Relaxed structures: HfSi2

In HfSi2, one Hf atom in 10 was replaced by Al, Zn or Ga. All runs used one cell of 30 atoms, in which the atoms and the lattice relaxed.

Al substituting for Hf in HfSi2 (C2/c), 1 in 10, relaxed in r2SCAN:
30
Lattice="-3.65 0 -7.2477 7.3161 0 -3.632 1.825 -7.3449 3.6239" pbc="T T T"
Hf 3.664 -1.59 -8.184
Hf 5.49 -5.803 -6.351
Si 5.461 -0.784 -6.353
Hf 1.835 -5.803 -6.345
Si -0.005 -3.695 -6.34
Si 3.662 -3.696 -6.348
Si -1.814 -0.782 -6.337
Si 1.863 -0.784 -6.343
Si 5.497 -3.661 -4.564
Si 0.004 -6.593 -4.532
Si 3.718 -6.56 -4.491
Si -1.816 -3.68 -4.524
Si 1.824 -3.68 -4.539
Hf 0.004 -1.572 -4.532
Hf 3.66 -1.59 -4.511
Hf 1.822 -5.806 -2.716
Al 5.487 -5.524 -2.724
Si 0.013 -3.695 -2.724
Si 3.633 -3.682 -2.722
Si 7.341 -3.682 -2.726
Si 1.822 -0.782 -2.727
Si 5.487 -0.738 -2.724
Si 7.256 -6.56 -0.957
Si -0.044 -6.573 -0.879
Si 3.702 -6.573 -0.937
Si 1.829 -3.677 -0.908
Si 5.477 -3.661 -0.884
Hf -0.002 -1.571 -0.902
Hf 3.66 -1.571 -0.914
Hf 1.836 -5.806 0.9

Al substituting for Hf in HfSi2 (C2/c), 1 in 10, relaxed in PBEsol:
30
Lattice="-3.6596 0 -7.2643 7.325 0 -3.6351 1.8298 -7.1539 3.6321" pbc="T T T"
Hf 3.66 -1.52 -8.198
Hf 1.827 -5.671 -6.35
Hf 5.501 -5.671 -6.366
Si 3.664 -3.593 -6.358
Si -1.824 -0.805 -6.353
Si 1.861 -0.778 -6.357
Si 5.467 -0.778 -6.36
Si -0.004 -3.586 -6.35
Si 5.499 -3.592 -4.557
Si 0.001 -6.393 -4.541
Si 3.706 -6.327 -4.51
Si -1.818 -3.573 -4.533
Si 1.821 -3.573 -4.549
Hf 0.001 -1.493 -4.541
Hf 3.668 -1.52 -4.519
Hf 1.819 -5.67 -2.728
Al 5.494 -5.536 -2.726
Si 0.007 -3.586 -2.732
Si 3.643 -3.604 -2.729
Si 7.345 -3.604 -2.724
Si 1.827 -0.805 -2.729
Si 5.494 -0.746 -2.726
Si -0.031 -6.35 -0.89
Si 3.694 -6.35 -0.928
Si 7.282 -6.327 -0.943
Si 1.831 -3.576 -0.909
Si 5.489 -3.592 -0.896
Hf -0.013 -1.51 -0.899
Hf 3.675 -1.51 -0.919
Hf 1.843 -5.67 0.91

Al substituting for Hf in HfSi2 (C2/c), 1 in 10, relaxed in HSE06:
30
Lattice="-3.6601 0 -7.2446 7.3403 0 -3.6325 1.83 -7.3247 3.6223" pbc="T T T"
Hf 3.676 -1.582 -8.184
Si 5.478 -0.782 -6.353
Hf 1.84 -5.788 -6.344
Hf 5.51 -5.788 -6.349
Si -0.004 -3.685 -6.336
Si 3.675 -3.685 -6.347
Si -1.819 -0.794 -6.336
Si 1.872 -0.782 -6.341
Si 5.515 -3.654 -4.563
Si 0.005 -6.568 -4.53
Si 3.731 -6.527 -4.492
Si -1.82 -3.666 -4.521
Si 1.83 -3.666 -4.54
Hf 0.005 -1.564 -4.53
Hf 3.674 -1.582 -4.51
Hf 1.829 -5.791 -2.717
Al 5.505 -5.529 -2.724
Si 0.015 -3.685 -2.724
Si 3.646 -3.679 -2.722
Si 7.364 -3.679 -2.727
Si 1.829 -0.794 -2.725
Si 5.505 -0.745 -2.724
Si 7.28 -6.527 -0.957
Si -0.04 -6.544 -0.884
Si 3.71 -6.544 -0.933
Si 1.835 -3.665 -0.908
Si 5.495 -3.654 -0.885
Hf -0.004 -1.566 -0.901
Hf 3.674 -1.566 -0.915
Hf 1.841 -5.791 0.901

Zn substituting for Hf in HfSi2 (C2/c), 1 in 10, relaxed in r2SCAN:
30
Lattice="-3.6554 0 -7.2545 7.3106 0 -3.6271 1.8277 -7.3767 3.6272" pbc="T T T"
Hf 3.657 -1.601 -8.179
Hf 1.833 -5.842 -6.347
Hf 5.478 -5.842 -6.348
Si -0.016 -3.727 -6.342
Si 3.655 -3.721 -6.348
Si -1.817 -0.784 -6.335
Si 1.846 -0.795 -6.346
Si 5.465 -0.795 -6.349
Si 5.494 -3.655 -4.602
Si 0 -6.634 -4.534
Si 3.719 -6.618 -4.491
Si -1.82 -3.71 -4.524
Si 1.82 -3.71 -4.544
Hf 0 -1.6 -4.534
Hf 3.654 -1.601 -4.516
Hf 1.824 -5.85 -2.713
Zn 5.483 -5.317 -2.72
Si 0.016 -3.727 -2.726
Si 3.591 -3.668 -2.727
Si 7.375 -3.668 -2.714
Si 1.817 -0.784 -2.733
Si 5.483 -0.752 -2.72
Si 7.247 -6.618 -0.95
Si -0.06 -6.617 -0.869
Si 3.716 -6.617 -0.945
Si 1.828 -3.71 -0.907
Hf 0.011 -1.593 -0.904
Hf 3.644 -1.593 -0.909
Si 5.472 -3.655 -0.839
Hf 1.832 -5.85 0.9

Zn substituting for Hf in HfSi2 (C2/c), 1 in 10, relaxed in PBEsol:
30
Lattice="-3.6566 0 -7.265 7.315 0 -3.6335 1.8283 -7.1797 3.6325" pbc="T T T"
Hf 3.655 -1.535 -8.197
Hf 5.487 -5.701 -6.366
Si 3.658 -3.613 -6.358
Si 1.855 -0.792 -6.357
Si 5.461 -0.792 -6.359
Hf 1.829 -5.701 -6.349
Si -0.012 -3.613 -6.35
Si -1.822 -0.806 -6.348
Si 1.817 -3.599 -4.553
Si 5.494 -3.589 -4.586
Si 0 -6.424 -4.541
Si 3.719 -6.37 -4.497
Si -1.816 -3.599 -4.529
Hf 0 -1.515 -4.541
Hf 3.661 -1.535 -4.518
Hf 1.82 -5.707 -2.724
Zn 5.486 -5.358 -2.725
Si 0.013 -3.613 -2.732
Si 3.607 -3.593 -2.731
Si 7.365 -3.593 -2.719
Si 1.823 -0.806 -2.734
Si 5.486 -0.745 -2.725
Si 7.253 -6.37 -0.953
Si -0.052 -6.384 -0.876
Si 3.71 -6.384 -0.94
Si 1.829 -3.602 -0.908
Si 5.479 -3.589 -0.864
Hf -0.004 -1.529 -0.9
Hf 3.661 -1.529 -0.917
Hf 1.838 -5.707 0.907

Zn substituting for Hf in HfSi2 (C2/c), 1 in 10, relaxed in HSE06:
30
Lattice="-3.6658 0 -7.2511 7.3316 0 -3.6256 1.8329 -7.3541 3.6255" pbc="T T T"
Hf 3.666 -1.59 -8.177
Hf 1.835 -5.82 -6.348
Hf 5.496 -5.82 -6.341
Si -0.016 -3.711 -6.338
Si 3.666 -3.704 -6.345
Si -1.824 -0.794 -6.335
Si 1.853 -0.79 -6.344
Si 5.478 -0.79 -6.345
Si 5.509 -3.649 -4.587
Si 0 -6.603 -4.532
Si 3.72 -6.581 -4.496
Si -1.824 -3.691 -4.52
Si 1.824 -3.691 -4.544
Hf 0 -1.585 -4.532
Hf 3.666 -1.59 -4.513
Hf 1.828 -5.827 -2.715
Zn 5.499 -5.395 -2.719
Si 0.016 -3.711 -2.725
Si 3.613 -3.667 -2.727
Si 7.385 -3.667 -2.712
Si 1.824 -0.794 -2.729
Si 5.499 -0.759 -2.719
Si -0.051 -6.581 -0.875
Si 3.717 -6.581 -0.938
Si 7.277 -6.581 -0.942
Si 1.833 -3.693 -0.906
Si 5.489 -3.649 -0.851
Hf 0.009 -1.586 -0.903
Hf 3.657 -1.586 -0.91
Hf 1.837 -5.827 0.902

Ga substituting for Hf in HfSi2 (C2/c), 1 in 10, relaxed in r2SCAN:
30
Lattice="-3.6559 0 -7.2667 7.3176 0 -3.6363 1.8279 -7.3915 3.6333" pbc="T T T"
Hf 3.663 -1.597 -8.198
Hf 5.484 -5.852 -6.379
Si -0.019 -3.724 -6.355
Si 3.66 -3.722 -6.361
Si 1.843 -0.814 -6.356
Si 5.478 -0.814 -6.365
Hf 1.837 -5.852 -6.342
Si -1.813 -0.777 -6.343
Si 1.821 -3.708 -4.555
Si 5.502 -3.657 -4.614
Si 0.001 -6.651 -4.542
Si 3.752 -6.629 -4.479
Si -1.818 -3.708 -4.53
Hf 0.001 -1.595 -4.542
Hf 3.658 -1.597 -4.523
Hf 1.815 -5.86 -2.717
Ga 5.488 -5.453 -2.727
Si 0.022 -3.724 -2.73
Si 3.591 -3.674 -2.731
Si 7.385 -3.674 -2.724
Si 1.816 -0.777 -2.742
Si 5.488 -0.73 -2.727
Si 3.739 -6.631 -0.961
Si 7.225 -6.629 -0.976
Si -0.08 -6.631 -0.857
Si 1.829 -3.711 -0.909
Hf 0.014 -1.583 -0.897
Hf 3.645 -1.583 -0.921
Si 5.474 -3.657 -0.84
Hf 1.844 -5.86 0.899

Ga substituting for Hf in HfSi2 (C2/c), 1 in 10, relaxed in PBEsol:
30
Lattice="-3.6601 0 -7.2803 7.3256 0 -3.6429 1.83 -7.1976 3.6402" pbc="T T T"
Hf 3.664 -1.53 -8.215
Hf 1.833 -5.713 -6.356
Hf 5.495 -5.713 -6.389
Si -0.015 -3.612 -6.365
Si 3.664 -3.615 -6.372
Si -1.819 -0.797 -6.359
Si 1.846 -0.815 -6.37
Si 5.482 -0.815 -6.374
Si 0.001 -6.442 -4.551
Si 1.819 -3.6 -4.565
Si 5.505 -3.587 -4.603
Hf 0.001 -1.514 -4.551
Si 3.736 -6.395 -4.5
Si -1.817 -3.6 -4.537
Hf 3.665 -1.53 -4.529
Hf 1.82 -5.72 -2.731
Ga 5.494 -5.476 -2.732
Si 0.018 -3.612 -2.737
Si 3.605 -3.591 -2.737
Si 7.383 -3.591 -2.727
Si 1.821 -0.797 -2.742
Si 5.494 -0.737 -2.732
Si 7.253 -6.395 -0.964
Si -0.057 -6.405 -0.873
Si 3.72 -6.405 -0.949
Si 1.831 -3.609 -0.911
Si 5.483 -3.587 -0.861
Hf 0.004 -1.52 -0.897
Hf 3.659 -1.52 -0.924
Hf 1.843 -5.72 0.909

Ga substituting for Hf in HfSi2 (C2/c), 1 in 10, relaxed in HSE06:
30
Lattice="-3.6692 0 -7.2758 7.3432 0 -3.6403 1.8346 -7.3524 3.6379" pbc="T T T"
Hf 3.674 -1.581 -8.21
Hf 1.839 -5.821 -6.351
Hf 5.506 -5.821 -6.385
Si -0.019 -3.698 -6.361
Si 3.673 -3.697 -6.368
Si -1.821 -0.788 -6.353
Si 1.851 -0.804 -6.364
Si 5.494 -0.804 -6.372
Si 1.826 -3.679 -4.562
Si 5.521 -3.649 -4.611
Si 0.001 -6.607 -4.548
Si 3.757 -6.573 -4.494
Si -1.824 -3.679 -4.534
Hf 0.001 -1.573 -4.548
Hf 3.672 -1.581 -4.526
Hf 1.823 -5.829 -2.725
Ga 5.507 -5.516 -2.73
Si 0.022 -3.698 -2.735
Si 3.61 -3.667 -2.735
Si 7.405 -3.667 -2.725
Si 1.823 -0.788 -2.743
Si 5.507 -0.735 -2.73
Si 3.742 -6.576 -0.953
Si 7.258 -6.573 -0.967
Si -0.07 -6.576 -0.867
Si 1.836 -3.687 -0.91
Hf 0.011 -1.571 -0.897
Hf 3.661 -1.571 -0.923
Si 5.494 -3.649 -0.849
Hf 1.848 -5.829 0.905
